Gd2InO2 (I4/mmm)

Gd2InO2 was built from Gd2BiO2 (I4/mmm) by replacing Bi by In.

VASP relaxed the cell in PBEsol, with PBE PAW potentials (O, In_d, Gd), a 520 eV cutoff, Gaussian smearing of 0.1 eV. That geometry also served for PBEsol+U+SOC (VASP; U = 4.38 eV on Mo d, U = 6 eV on Gd f). A copy was also relaxed with the machine-learned potential PET-OMat-S.

Computing times, on virtual CPUs of a shared AMD EPYC server
Method | k-points | One run
PBEsol (VASP) | 10×10×10 | 6.5 min on 16 CPUs
PBEsol+U+SOC (VASP) | 10×10×10 | 7.5 min on 12 CPUs
MVS (VASP) | 10×10×10 | 74 min on 2 CPUs
HSE06 (VASP) | 5×5×5 | 34 min on 16 CPUs
PET-OMat-S | n/a | under 1 s on 1 CPU
One run is the wall time to compute the 5-atom cell from scratch, at fixed geometry with those k-points, plus any analysis of its bands, orbitals and charges, which differs between methods.

PBEsol: Without U the 4f levels lie too near the Fermi level. PBEsol+U+SOC: An open 4f shell can settle in one of several states; under U, a partly filled d shell can settle in a state that isn't the lowest; the spins' axis needn't be the easy one; the orbital moments and any gap depend on which of an open shell's states the run finds, which needn't be the lowest. The density of states is a broadened average over interpolated bands, and can be 20% or more from the value at the Fermi level itself. The spins were started parallel, and another order may lie lower.

Property | Method and value
Formation energy (eV/atom) | PBEsol gives −2.491
Spin moment per atom (μB) | PBEsol gives 2.81, PBEsol+U+SOC gives 2.89
Volume per atom (Å³) | PBEsol gives 20.58, PET-OMat-S gives 21.73
Bulk modulus (GPa) | PET-OMat-S gives 43
Density of states at E_F (states/eV per atom) | PBEsol gives 0.69, PBEsol+U+SOC gives 0.53

It has no band gap in PBEsol.

At 0 K, PET-OMat-S finds it unstable, with imaginary vibration in a supercell of 20 atoms (down to 26i cm⁻¹).

data_Gd2InO2
_symmetry_space_group_name_H-M 'I4/mmm'
_symmetry_Int_Tables_number 139
_cell_length_a 3.843
_cell_length_b 3.843
_cell_length_c 13.936
_cell_angle_alpha 90
_cell_angle_beta 90
_cell_angle_gamma 90
loop_
_atom_site_label
_atom_site_fract_x
_atom_site_fract_y
_atom_site_fract_z
O1 0 0.5 0.25
Gd1 0 0 0.3323
In1 0 0 0